Relaxed structures: Ge8SSe7

The amount of Ga in Ge8SSe7 was varied, by putting it in place of one Ge atom (site 4 of 6) in cells of 32 and 16 atoms. In each cell the atoms and the lattice relaxed.

Ge8SSe7 (Pm), relaxed in r2SCAN+rVV10 (our DFT code):
{"group": "Pm", "cell": {"a": 4.527, "b": 7.56, "c": 10.963, "beta": 90.18}, "sites": [["Ge", "1a", 0.1144, 0, 0.8727], ["Ge", "1a", 0.3878, 0, 0.3764], ["Ge", "1b", 0.1046, 0.5, 0.8698], ["Ge", "1b", 0.3887, 0.5, 0.3763], ["Ge", "2c", 0.6248, 0.2586, 0.6237], ["Ge", "2c", 0.8856, 0.2503, 0.126], ["S", "1b", 0.9769, 0.5, 0.6544], ["Se", "1a", 0.5104, 0, 0.1489], ["Se", "1a", 0.9907, 0, 0.6465], ["Se", "1b", 0.5099, 0.5, 0.1487], ["Se", "2c", 0.0123, 0.2505, 0.3538], ["Se", "2c", 0.4856, 0.2517, 0.8497]]}

Ge8SSe7 (Pm), relaxed in rVV10 (our DFT code):
{"group": "Pm", "cell": {"a": 4.48, "b": 7.848, "c": 11.243, "beta": 90.23}, "sites": [["Ge", "1a", 0.1213, 0, 0.8702], ["Ge", "1a", 0.3815, 0, 0.3739], ["Ge", "1b", 0.1117, 0.5, 0.8675], ["Ge", "1b", 0.3807, 0.5, 0.3749], ["Ge", "2c", 0.6328, 0.259, 0.6258], ["Ge", "2c", 0.8776, 0.2504, 0.1278], ["S", "1b", 0.9977, 0.5, 0.6519], ["Se", "1a", 0.011, 0, 0.643], ["Se", "1a", 0.4895, 0, 0.1453], ["Se", "1b", 0.4887, 0.5, 0.1465], ["Se", "2c", 0.5062, 0.2515, 0.8532], ["Se", "2c", 0.9923, 0.2503, 0.3567]]}

Ge8SSe7 (Pm), relaxed in LDA (VASP) (doubtful: it relaxed to a cell whose proportions differ from the given one's by over 8%):
{"group": "Pm", "cell": {"a": 4.182, "b": 7.66, "c": 10.662, "beta": 90.17}, "sites": [["Ge", "1a", 0.1026, 0, 0.8774], ["Ge", "1a", 0.3992, 0, 0.3809], ["Ge", "1b", 0.0926, 0.5, 0.8733], ["Ge", "1b", 0.3994, 0.5, 0.3821], ["Ge", "2c", 0.6162, 0.2586, 0.6189], ["Ge", "2c", 0.8953, 0.2505, 0.1207], ["S", "1b", 0.0002, 0.5, 0.6483], ["Se", "1a", 0.0123, 0, 0.6413], ["Se", "1a", 0.4877, 0, 0.1431], ["Se", "1b", 0.4869, 0.5, 0.1446], ["Se", "2c", 0.5073, 0.2516, 0.8559], ["Se", "2c", 0.9907, 0.2505, 0.359]]}

Ge8SSe7 (Pm), relaxed in optB88-vdW (CP2K):
{"group": "Pm", "cell": {"a": 4.534, "b": 7.826, "c": 11.304, "beta": 90.17}, "sites": [["Ge", "1a", 0.1245, 0, 0.8695], ["Ge", "1a", 0.378, 0, 0.3733], ["Ge", "1b", 0.1154, 0.5, 0.8672], ["Ge", "1b", 0.3768, 0.5, 0.3745], ["Ge", "2c", 0.635, 0.2587, 0.6264], ["Ge", "2c", 0.8748, 0.2504, 0.1285], ["S", "1b", 0.9982, 0.5, 0.6524], ["Se", "1a", 0.0101, 0, 0.6439], ["Se", "1a", 0.4908, 0, 0.1463], ["Se", "1b", 0.4899, 0.5, 0.1475], ["Se", "2c", 0.5055, 0.2517, 0.8521], ["Se", "2c", 0.9928, 0.2502, 0.3558]]}

Ga substituting for Ge (site 4 of 6) in Ge8SSe7 (Pm), 6.25% Ga, relaxed in r2SCAN+rVV10 (our DFT code):
32
Lattice="9.1815 0 0.077 4.5908 -7.4898 0.0385 4.4923 0 -10.7373" pbc="T T T"
Ge 9.652 -5.6 -9.368
Ge 9.652 -1.89 -9.368
Ge 14.21 -5.622 -9.302
Ge 14.21 -1.868 -9.302
Se 11.341 -7.485 -9.07
Se 6.734 -3.745 -9.135
Se 11.341 -0.005 -9.07
Se 11.309 -3.745 -8.928
Se 9.004 -5.609 -6.885
Se 9.004 -1.881 -6.885
Se 4.48 -1.847 -6.885
Se 13.662 -5.643 -6.808
Ge 11.933 -7.475 -6.573
Ge 7.294 -3.745 -6.64
Ge 11.933 -0.014 -6.573
Ga 12.006 -3.745 -6.416
Ge 10.837 -5.496 -4.101
Ge 10.837 -1.994 -4.101
Ge 6.303 -5.573 -4.039
Ge 6.303 -1.917 -4.039
Se 9.214 -7.478 -3.756
Se 9.214 -0.012 -3.756
S 4.732 -3.745 -3.699
S 9.232 -3.745 -3.664
Se 2.37 -1.899 -1.687
Se 11.552 -5.591 -1.61
Se 6.938 -5.608 -1.546
Se 6.938 -1.882 -1.546
Ge 4.087 -3.745 -1.356
Ge 8.662 -3.745 -1.282
Ge 4.035 -0.004 -1.318
Ge 13.217 -7.485 -1.241

Ga substituting for Ge (site 4 of 6) in Ge8SSe7 (Pm), 6.25% Ga, relaxed in rVV10 (our DFT code):
32
Lattice="8.9503 0 0.0638 4.4751 -7.8051 0.0319 4.3984 0 -11.1908" pbc="T T T"
Ge 9.465 -5.862 -9.766
Ge 9.465 -1.943 -9.766
Ge 4.95 -1.96 -9.704
Ge 13.9 -5.845 -9.64
Se 11.19 -3.903 -9.625
Se 15.678 -7.785 -9.478
Se 6.703 -3.903 -9.475
Se 6.728 -0.021 -9.542
Se 9.011 -5.826 -7.155
Se 9.012 -1.979 -7.155
Se 13.388 -5.871 -7.065
Se 4.438 -1.934 -7.129
Ge 7.223 -7.772 -6.958
Ga 11.623 -3.903 -7.028
Ge 7.223 -0.034 -6.958
Ge 7.254 -3.903 -6.899
Ge 6.073 -5.785 -4.178
Ge 6.073 -2.02 -4.178
Ge 10.574 -5.764 -4.142
Ge 10.574 -2.041 -4.142
Se 8.863 -7.793 -3.95
S 4.446 -3.903 -3.862
S 8.919 -3.903 -3.85
Se 8.863 -0.012 -3.95
Se 6.639 -5.85 -1.613
Se 11.118 -5.836 -1.567
Se 2.168 -1.969 -1.631
Se 6.639 -1.955 -1.613
Ge 12.846 -7.803 -1.359
Ge 3.941 -3.903 -1.437
Ge 8.4 -3.903 -1.413
Ge 3.896 -0.002 -1.423

Ga substituting for Ge (site 4 of 6) in Ge8SSe7 (Pm), 6.25% Ga, relaxed in optB88-vdW (CP2K):
32
Lattice="9.0351 0 0.0594 4.5175 -7.7915 0.0297 4.4456 0 -11.2553" pbc="T T T"
Ge 9.568 -5.851 -9.813
Ge 5.009 -1.958 -9.751
Ge 9.568 -1.94 -9.813
Ge 14.044 -5.834 -9.691
Se 11.292 -3.896 -9.665
Se 6.788 -0.023 -9.59
Se 15.823 -7.768 -9.53
Se 6.764 -3.896 -9.524
Se 9.103 -5.815 -7.207
Se 9.103 -1.977 -7.207
Se 4.474 -1.933 -7.178
Se 13.509 -5.858 -7.119
Ga 11.748 -3.896 -7.076
Ge 7.306 -7.757 -7.009
Ge 7.344 -3.896 -6.951
Ge 7.306 -0.034 -7.009
Ge 6.127 -5.778 -4.193
Ge 10.67 -5.755 -4.167
Ge 6.127 -2.014 -4.193
Ge 10.67 -2.036 -4.167
Se 8.954 -7.778 -3.97
Se 8.954 -0.013 -3.97
S 4.487 -3.896 -3.881
S 9.005 -3.896 -3.871
Se 2.195 -1.965 -1.656
Se 6.707 -5.838 -1.633
Se 11.23 -5.826 -1.597
Se 6.707 -1.954 -1.633
Ge 3.965 -3.896 -1.453
Ge 8.469 -3.896 -1.43
Ge 3.924 -0.001 -1.445
Ge 8.442 0.001 -1.415

Ga substituting for Ge (site 4 of 6) in Ge8SSe7 (Pm), 12.5% Ga, relaxed in r2SCAN+rVV10 (our DFT code):
16
Lattice="4.6827 0 0.0469 0 7.4365 0 0.122 0 10.5934" pbc="T T T"
Ge 0.572 1.869 1.315
Ge 0.572 5.567 1.315
Se 2.282 0 1.611
Se 2.237 3.718 1.728
Se 4.621 1.84 3.833
Se 4.621 5.597 3.833
Ge 2.938 0 4.092
Ga 2.96 3.718 4.221
Ge 1.812 1.969 6.455
Ge 1.812 5.468 6.455
Se 0.18 0 6.812
S 0.227 3.718 6.913
Se 2.556 1.883 8.949
Se 2.556 5.554 8.949
Ge 4.225 0 9.322
Ge 4.267 3.718 9.319

Ga substituting for Ge (site 4 of 6) in Ge8SSe7 (Pm), 12.5% Ga, relaxed in rVV10 (our DFT code):
16
Lattice="4.6214 0 0.0518 0 7.7242 0 0.1274 0 11.0026" pbc="T T T"
Ge 0.576 1.936 1.38
Ge 0.576 5.788 1.38
Se 2.333 0 1.624
Se 2.281 3.862 1.718
Se 4.648 1.896 3.982
Se 4.648 5.829 3.982
Ge 2.898 0 4.194
Ga 2.968 3.862 4.291
Ge 1.783 2.042 6.793
Ge 1.783 5.683 6.793
Se 0.111 0 7.061
S 0.15 3.862 7.189
Se 2.44 1.95 9.362
Se 2.44 5.774 9.362
Ge 4.16 0 9.659
Ge 4.196 3.862 9.665

Ga substituting for Ge (site 4 of 6) in Ge8SSe7 (Pm), 12.5% Ga, relaxed in LDA (VASP) (doubtful: it relaxed to a cell whose proportions differ from the given one's by over 8%):
16
Lattice="4.2559 0 0.0327 0 7.5038 0 0.079 0 10.564" pbc="T T T"
Ge 0.464 1.889 1.252
Ge 0.464 5.615 1.252
Se 2.178 0 1.544
Se 2.157 3.752 1.607
Se 0.043 1.874 3.79
Se 0.043 5.63 3.79
Ge 2.593 0 4.088
Ga 2.615 3.752 4.161
Ge 1.679 1.984 6.454
Ge 1.679 5.52 6.454
Se 4.285 0 6.791
S 0.064 3.752 6.891
Se 2.185 1.887 9.012
Se 2.185 5.617 9.012
Ge 3.884 0 9.316
Ge 3.907 3.752 9.327

Ga substituting for Ge (site 4 of 6) in Ge8SSe7 (Pm), 12.5% Ga, relaxed in optB88-vdW (CP2K):
16
Lattice="4.6404 0 0.0517 0 7.7166 0 0.127 0 11.0646" pbc="T T T"
Ge 0.588 1.945 1.408
Ge 0.588 5.772 1.408
Se 2.342 0 1.631
Se 2.296 3.858 1.767
Se 4.664 1.9 4.008
Se 4.664 5.817 4.008
Ge 2.919 0 4.197
Ga 2.972 3.858 4.366
Ge 1.79 2.035 6.831
Ge 1.79 5.682 6.831
Se 0.106 0 7.089
S 0.145 3.858 7.214
Se 2.448 1.948 9.398
Se 2.448 5.768 9.398
Ge 4.175 0 9.685
Ge 4.204 3.858 9.694
